Relaxed structures: Ta2WMo2

A uniaxial stress strained Ta2WMo2 along [001]. Positive strain is tensile. Indices refer to the conventional cell of the ordered crystal (Fmmm). The atoms and the rest of the lattice relaxed, so that the only stress is the imposed one.

Ta2WMo2 (Fmmm), -1.6% uniaxial strain along [001], relaxed in PBEsol (VASP):
{"group": "Fmmm", "cell": {"a": 3.197, "b": 4.589, "c": 22.008}, "sites": [["Mo", "8i", 0, 0, 0.2979], ["Ta", "8i", 0, 0, 0.1015], ["W", "4b", 0, 0, 0.5]]}

Ta2WMo2 (Fmmm), -0.8% uniaxial strain along [001], relaxed in PBEsol (VASP):
{"group": "Fmmm", "cell": {"a": 3.191, "b": 4.573, "c": 22.187}, "sites": [["Mo", "8i", 0, 0, 0.2979], ["Ta", "8i", 0, 0, 0.1015], ["W", "4b", 0, 0, 0.5]]}

Ta2WMo2 (Fmmm), +0.8% uniaxial strain along [001], relaxed in PBEsol (VASP):
{"group": "Fmmm", "cell": {"a": 3.18, "b": 4.538, "c": 22.544}, "sites": [["Mo", "8i", 0, 0, 0.2978], ["Ta", "8i", 0, 0, 0.1015], ["W", "4b", 0, 0, 0.5]]}

Ta2WMo2 (Fmmm), +1.6% uniaxial strain along [001], relaxed in PBEsol (VASP):
{"group": "Fmmm", "cell": {"a": 3.175, "b": 4.521, "c": 22.723}, "sites": [["Mo", "8i", 0, 0, 0.2978], ["Ta", "8i", 0, 0, 0.1015], ["W", "4b", 0, 0, 0.5]]}

Ta2WMo2 (Fmmm), +1.6% uniaxial strain along [001], other dimensions held, relaxed in PBEsol (VASP):
{"group": "Fmmm", "cell": {"a": 3.185, "b": 4.556, "c": 22.723}, "sites": [["Mo", "8i", 0, 0, 0.2977], ["Ta", "8i", 0, 0, 0.1015], ["W", "4b", 0, 0, 0.5]]}
